Relaxed structures: BiAsO4

Hydrostatic pressure was applied to BiAsO4. The atoms and the lattice relaxed at each pressure.

BiAsO4 (I-4), at 0.5 GPa, relaxed in PBEsol (GPAW):
{"group": "I-4", "cell": {"a": 5.757, "c": 8.054}, "sites": [["As", "2d", 0, 0.5, 0.75], ["Bi", "2a", 0, 0, 0], ["O", "8g", 0.1512, 0.3024, 0.8674]]}

BiAsO4 (I-4), at 1 GPa, relaxed in PBEsol (GPAW) (doubtful):
{"group": "I-4", "cell": {"a": 5.801, "c": 7.332}, "sites": [["As", "2d", 0, 0.5, 0.75], ["Bi", "2a", 0, 0, 0], ["O", "8g", 0.1631, 0.3104, 0.8751]]}
